Relaxed structures: HfRh3B

In HfRh3B, every Hf atom was replaced by Ti, Nb or Ta. Each began in the structure of HfRh3B, and the atoms and the lattice relaxed within its symmetry.

HfRh3B (Pm-3m), relaxed in r2SCAN (VASP):
{"group": "Pm-3m", "cell": {"a": 4.095}, "sites": [["B", "1b", 0.5, 0.5, 0.5], ["Hf", "1a", 0, 0, 0], ["Rh", "3c", 0, 0.5, 0.5]]}

HfRh3B (Pm-3m), relaxed in vdW-DF2 (SIESTA):
{"group": "Pm-3m", "cell": {"a": 4.221}, "sites": [["B", "1b", 0.5, 0.5, 0.5], ["Hf", "1a", 0, 0, 0], ["Rh", "3c", 0, 0.5, 0.5]]}

TiRh3B (Pm-3m), unstable to distortion according to a learned potential, relaxed in PBEsol (VASP):
{"group": "Pm-3m", "cell": {"a": 4.025}, "sites": [["B", "1b", 0.5, 0.5, 0.5], ["Rh", "3c", 0, 0.5, 0.5], ["Ti", "1a", 0, 0, 0]]}

TiRh3B (Pm-3m), unstable to distortion according to a learned potential, relaxed in vdW-DF2 (SIESTA):
{"group": "Pm-3m", "cell": {"a": 4.172}, "sites": [["B", "1b", 0.5, 0.5, 0.5], ["Rh", "3c", 0, 0.5, 0.5], ["Ti", "1a", 0, 0, 0]]}

NbRh3B (Pm-3m), unstable to distortion according to a learned potential, relaxed in r2SCAN (VASP):
{"group": "Pm-3m", "cell": {"a": 4.075}, "sites": [["B", "1b", 0.5, 0.5, 0.5], ["Nb", "1a", 0, 0, 0], ["Rh", "3c", 0, 0.5, 0.5]]}

NbRh3B (Pm-3m), unstable to distortion according to a learned potential, relaxed in PBEsol (VASP):
{"group": "Pm-3m", "cell": {"a": 4.053}, "sites": [["B", "1b", 0.5, 0.5, 0.5], ["Nb", "1a", 0, 0, 0], ["Rh", "3c", 0, 0.5, 0.5]]}

NbRh3B (Pm-3m), unstable to distortion according to a learned potential, relaxed in vdW-DF2 (SIESTA):
{"group": "Pm-3m", "cell": {"a": 4.204}, "sites": [["B", "1b", 0.5, 0.5, 0.5], ["Nb", "1a", 0, 0, 0], ["Rh", "3c", 0, 0.5, 0.5]]}

TaRh3B (Pm-3m), unstable to distortion according to a learned potential, relaxed in PBEsol (VASP):
{"group": "Pm-3m", "cell": {"a": 4.05}, "sites": [["B", "1b", 0.5, 0.5, 0.5], ["Rh", "3c", 0, 0.5, 0.5], ["Ta", "1a", 0, 0, 0]]}

TaRh3B (Pm-3m), unstable to distortion according to a learned potential, relaxed in vdW-DF2 (SIESTA):
{"group": "Pm-3m", "cell": {"a": 4.194}, "sites": [["B", "1b", 0.5, 0.5, 0.5], ["Rh", "3c", 0, 0.5, 0.5], ["Ta", "1a", 0, 0, 0]]}

TaRh3B (Pm-3m), held on the lattice of HfRh3B, relaxed in r2SCAN (VASP):
{"group": "Pm-3m", "cell": {"a": 4.095}, "sites": [["B", "1b", 0.5, 0.5, 0.5], ["Rh", "3c", 0, 0.5, 0.5], ["Ta", "1a", 0, 0, 0]]}

TaRh3B (Pm-3m), held on the lattice of HfRh3B, relaxed in PBEsol (VASP):
{"group": "Pm-3m", "cell": {"a": 4.075}, "sites": [["B", "1b", 0.5, 0.5, 0.5], ["Rh", "3c", 0, 0.5, 0.5], ["Ta", "1a", 0, 0, 0]]}

TaRh3B (Pm-3m), held on the lattice of HfRh3B, relaxed in vdW-DF2 (SIESTA):
{"group": "Pm-3m", "cell": {"a": 4.221}, "sites": [["B", "1b", 0.5, 0.5, 0.5], ["Rh", "3c", 0, 0.5, 0.5], ["Ta", "1a", 0, 0, 0]]}
